Relaxed structures: C7H5Br2NO2

A uniaxial stress strained C7H5Br2NO2 along [001]. Positive strain is tensile. The atoms and the rest of the lattice relaxed, so that the only stress is the imposed one.

C7H5Br2NO2 (P-1), -1% uniaxial strain along [001], relaxed in r2SCAN+D3(BJ):
{"group": "P-1", "cell": {"a": 4.33, "b": 8.682, "c": 11.581, "alpha": 74.46, "beta": 80.24, "gamma": 79.03}, "sites": [["Br", "2i", 0.1137, 0.7181, 0.095], ["Br", "2i", 0.3822, 0.0349, 0.1812], ["C", "2i", 0.2156, 0.6372, 0.5592], ["C", "2i", 0.2818, 0.3756, 0.1533], ["C", "2i", 0.3081, 0.5164, 0.1839], ["C", "2i", 0.3925, 0.6361, 0.6547], ["C", "2i", 0.4163, 0.2282, 0.2208], ["C", "2i", 0.4237, 0.781, 0.6822], ["C", "2i", 0.4699, 0.5125, 0.2779], ["H", "2i", 0.1568, 0.3792, 0.0791], ["H", "2i", 0.1724, 0.1365, 0.6258], ["H", "2i", 0.1913, 0.5217, 0.5447], ["H", "2i", 0.1967, 0.9048, 0.5528], ["H", "2i", 0.493, 0.6231, 0.2997], ["N", "2i", 0.0854, 0.7715, 0.4956], ["O", "2i", 0.0807, 0.2475, 0.5898], ["O", "2i", 0.3031, 0.9251, 0.6165]]}

C7H5Br2NO2 (P-1), -1% uniaxial strain along [001], relaxed in rVV10:
{"group": "P-1", "cell": {"a": 4.329, "b": 8.623, "c": 11.61, "alpha": 74.21, "beta": 80.05, "gamma": 79.41}, "sites": [["Br", "2i", 0.1034, 0.725, 0.0914], ["Br", "2i", 0.3759, 0.0315, 0.1772], ["C", "2i", 0.2204, 0.6339, 0.5617], ["C", "2i", 0.2782, 0.3775, 0.1494], ["C", "2i", 0.3035, 0.52, 0.1802], ["C", "2i", 0.3962, 0.6338, 0.6577], ["C", "2i", 0.4125, 0.2283, 0.2174], ["C", "2i", 0.428, 0.7805, 0.6852], ["C", "2i", 0.4652, 0.5165, 0.2744], ["H", "2i", 0.1536, 0.3808, 0.0748], ["H", "2i", 0.1706, 0.1383, 0.6259], ["H", "2i", 0.1964, 0.5161, 0.548], ["H", "2i", 0.2019, 0.9076, 0.5539], ["H", "2i", 0.4866, 0.6286, 0.2965], ["N", "2i", 0.09, 0.7696, 0.4971], ["O", "2i", 0.0759, 0.2513, 0.5899], ["O", "2i", 0.3081, 0.9276, 0.6185]]}

C7H5Br2NO2 (P-1), -1% uniaxial strain along [001], relaxed in r2SCAN+rVV10:
{"group": "P-1", "cell": {"a": 4.297, "b": 8.656, "c": 11.507, "alpha": 74.46, "beta": 79.73, "gamma": 78.96}, "sites": [["Br", "2i", 0.111, 0.7199, 0.0949], ["Br", "2i", 0.3805, 0.035, 0.1802], ["C", "2i", 0.2153, 0.6368, 0.5588], ["C", "2i", 0.2806, 0.3767, 0.1524], ["C", "2i", 0.3071, 0.5177, 0.1833], ["C", "2i", 0.3929, 0.6355, 0.6547], ["C", "2i", 0.4153, 0.2287, 0.2201], ["C", "2i", 0.4246, 0.7806, 0.6823], ["C", "2i", 0.4691, 0.5137, 0.2778], ["H", "2i", 0.1552, 0.3804, 0.0778], ["H", "2i", 0.1746, 0.1359, 0.6267], ["H", "2i", 0.1906, 0.5207, 0.5443], ["H", "2i", 0.1975, 0.9052, 0.5523], ["H", "2i", 0.4924, 0.6247, 0.2998], ["N", "2i", 0.0845, 0.7715, 0.4952], ["O", "2i", 0.0827, 0.2474, 0.5905], ["O", "2i", 0.3046, 0.9252, 0.6164]]}

C7H5Br2NO2 (P-1), -2% uniaxial strain along [001], relaxed in r2SCAN+D3(BJ):
{"group": "P-1", "cell": {"a": 4.369, "b": 8.681, "c": 11.465, "alpha": 74.51, "beta": 79.98, "gamma": 78.85}, "sites": [["Br", "2i", 0.1106, 0.7183, 0.0956], ["Br", "2i", 0.3823, 0.035, 0.1807], ["C", "2i", 0.2142, 0.6369, 0.5593], ["C", "2i", 0.2803, 0.3758, 0.1531], ["C", "2i", 0.3067, 0.5166, 0.1839], ["C", "2i", 0.3916, 0.6358, 0.6549], ["C", "2i", 0.4161, 0.2284, 0.2205], ["C", "2i", 0.4227, 0.7807, 0.6825], ["C", "2i", 0.4697, 0.5128, 0.2779], ["H", "2i", 0.1546, 0.3794, 0.0789], ["H", "2i", 0.174, 0.1365, 0.6259], ["H", "2i", 0.1903, 0.5212, 0.5446], ["H", "2i", 0.1942, 0.9045, 0.5531], ["H", "2i", 0.4929, 0.6234, 0.2998], ["N", "2i", 0.0832, 0.7712, 0.4958], ["O", "2i", 0.0829, 0.2476, 0.5897], ["O", "2i", 0.301, 0.9248, 0.617]]}

C7H5Br2NO2 (P-1), -2% uniaxial strain along [001], relaxed in rVV10:
{"group": "P-1", "cell": {"a": 4.37, "b": 8.627, "c": 11.493, "alpha": 74.33, "beta": 79.81, "gamma": 79.28}, "sites": [["Br", "2i", 0.1018, 0.7244, 0.0922], ["Br", "2i", 0.3759, 0.0312, 0.1763], ["C", "2i", 0.2184, 0.6342, 0.5619], ["C", "2i", 0.2769, 0.377, 0.1493], ["C", "2i", 0.3029, 0.5193, 0.1803], ["C", "2i", 0.3946, 0.6343, 0.6579], ["C", "2i", 0.4125, 0.228, 0.2168], ["C", "2i", 0.4268, 0.7809, 0.6857], ["C", "2i", 0.4661, 0.5159, 0.2745], ["H", "2i", 0.151, 0.3802, 0.0748], ["H", "2i", 0.1715, 0.1391, 0.6264], ["H", "2i", 0.1951, 0.5166, 0.5478], ["H", "2i", 0.1993, 0.9078, 0.5546], ["H", "2i", 0.4884, 0.6278, 0.2967], ["N", "2i", 0.0875, 0.7698, 0.4973], ["O", "2i", 0.078, 0.2518, 0.5897], ["O", "2i", 0.3061, 0.9278, 0.6193]]}

C7H5Br2NO2 (P-1), -2% uniaxial strain along [001], relaxed in r2SCAN+rVV10:
{"group": "P-1", "cell": {"a": 4.336, "b": 8.659, "c": 11.392, "alpha": 74.49, "beta": 79.47, "gamma": 78.79}, "sites": [["Br", "2i", 0.1083, 0.72, 0.0953], ["Br", "2i", 0.3806, 0.0351, 0.1797], ["C", "2i", 0.2136, 0.6366, 0.5591], ["C", "2i", 0.2791, 0.3768, 0.1523], ["C", "2i", 0.3057, 0.5178, 0.1833], ["C", "2i", 0.3918, 0.6353, 0.655], ["C", "2i", 0.415, 0.2289, 0.2198], ["C", "2i", 0.4236, 0.7805, 0.6827], ["C", "2i", 0.469, 0.5138, 0.2777], ["H", "2i", 0.1528, 0.3804, 0.0777], ["H", "2i", 0.1762, 0.136, 0.6266], ["H", "2i", 0.1894, 0.5206, 0.5444], ["H", "2i", 0.1948, 0.9048, 0.5528], ["H", "2i", 0.4924, 0.6248, 0.2998], ["N", "2i", 0.0821, 0.7713, 0.4955], ["O", "2i", 0.0851, 0.2476, 0.5902], ["O", "2i", 0.3025, 0.925, 0.6168]]}

C7H5Br2NO2 (P-1), -3% uniaxial strain along [001], relaxed in r2SCAN+rVV10:
{"group": "P-1", "cell": {"a": 4.377, "b": 8.66, "c": 11.277, "alpha": 74.49, "beta": 79.26, "gamma": 78.59}, "sites": [["Br", "2i", 0.1053, 0.7205, 0.0953], ["Br", "2i", 0.3804, 0.0354, 0.1793], ["C", "2i", 0.212, 0.6363, 0.5594], ["C", "2i", 0.2777, 0.3771, 0.1519], ["C", "2i", 0.3043, 0.5182, 0.1831], ["C", "2i", 0.3908, 0.635, 0.6554], ["C", "2i", 0.4147, 0.2292, 0.2194], ["C", "2i", 0.4224, 0.7802, 0.6832], ["C", "2i", 0.4691, 0.5142, 0.2774], ["H", "2i", 0.1504, 0.3807, 0.0774], ["H", "2i", 0.1779, 0.136, 0.6267], ["H", "2i", 0.1881, 0.5203, 0.5447], ["H", "2i", 0.1921, 0.9044, 0.5531], ["H", "2i", 0.4926, 0.6252, 0.2994], ["N", "2i", 0.0801, 0.7711, 0.4958], ["O", "2i", 0.0871, 0.2476, 0.5901], ["O", "2i", 0.3004, 0.9247, 0.6172]]}

C7H5Br2NO2 (P-1), -3% uniaxial strain along [001], other dimensions held, relaxed in r2SCAN+D3(BJ):
{"group": "P-1", "cell": {"a": 4.285, "b": 8.666, "c": 11.349, "alpha": 74.94, "beta": 80.83, "gamma": 79.32}, "sites": [["Br", "2i", 0.1085, 0.7209, 0.0943], ["Br", "2i", 0.371, 0.0379, 0.1765], ["C", "2i", 0.212, 0.6381, 0.5557], ["C", "2i", 0.2746, 0.3787, 0.1504], ["C", "2i", 0.3045, 0.5187, 0.1829], ["C", "2i", 0.3923, 0.6356, 0.6535], ["C", "2i", 0.4094, 0.2308, 0.218], ["C", "2i", 0.4269, 0.7796, 0.6829], ["C", "2i", 0.4701, 0.5137, 0.279], ["H", "2i", 0.1466, 0.3831, 0.0746], ["H", "2i", 0.1819, 0.1336, 0.631], ["H", "2i", 0.1881, 0.5229, 0.5393], ["H", "2i", 0.1964, 0.9048, 0.5517], ["H", "2i", 0.4969, 0.6236, 0.3021], ["N", "2i", 0.0796, 0.7727, 0.4923], ["O", "2i", 0.0901, 0.2449, 0.5954], ["O", "2i", 0.3065, 0.9241, 0.617]]}

C7H5Br2NO2 (P-1), -3% uniaxial strain along [001], other dimensions held, relaxed in rVV10:
{"group": "P-1", "cell": {"a": 4.275, "b": 8.608, "c": 11.377, "alpha": 74.79, "beta": 80.73, "gamma": 79.81}, "sites": [["Br", "2i", 0.1009, 0.7276, 0.0913], ["Br", "2i", 0.365, 0.0348, 0.1725], ["C", "2i", 0.2151, 0.6355, 0.5572], ["C", "2i", 0.2728, 0.3807, 0.1467], ["C", "2i", 0.3024, 0.5222, 0.1798], ["C", "2i", 0.394, 0.6336, 0.6558], ["C", "2i", 0.4069, 0.2311, 0.2146], ["C", "2i", 0.43, 0.7792, 0.6856], ["C", "2i", 0.4682, 0.5173, 0.2763], ["H", "2i", 0.1448, 0.385, 0.0704], ["H", "2i", 0.1809, 0.135, 0.6323], ["H", "2i", 0.1917, 0.5185, 0.5411], ["H", "2i", 0.2008, 0.908, 0.5526], ["H", "2i", 0.494, 0.6285, 0.3], ["N", "2i", 0.0827, 0.7716, 0.4929], ["O", "2i", 0.0862, 0.2481, 0.5967], ["O", "2i", 0.3112, 0.9267, 0.6189]]}

C7H5Br2NO2 (P-1), -3% uniaxial strain along [001], other dimensions held, relaxed in r2SCAN+rVV10:
{"group": "P-1", "cell": {"a": 4.25, "b": 8.638, "c": 11.276, "alpha": 74.96, "beta": 80.34, "gamma": 79.29}, "sites": [["Br", "2i", 0.1066, 0.7229, 0.0939], ["Br", "2i", 0.3686, 0.038, 0.1755], ["C", "2i", 0.2116, 0.6378, 0.5553], ["C", "2i", 0.2738, 0.3798, 0.1493], ["C", "2i", 0.304, 0.5201, 0.1822], ["C", "2i", 0.3926, 0.635, 0.6535], ["C", "2i", 0.4081, 0.2313, 0.2172], ["C", "2i", 0.4282, 0.7793, 0.6831], ["C", "2i", 0.4699, 0.5149, 0.2788], ["H", "2i", 0.1453, 0.3844, 0.073], ["H", "2i", 0.1837, 0.1331, 0.632], ["H", "2i", 0.1868, 0.5222, 0.5389], ["H", "2i", 0.1982, 0.9054, 0.5511], ["H", "2i", 0.4971, 0.6251, 0.3023], ["N", "2i", 0.0792, 0.7729, 0.4918], ["O", "2i", 0.0917, 0.2449, 0.5961], ["O", "2i", 0.309, 0.9244, 0.6168]]}
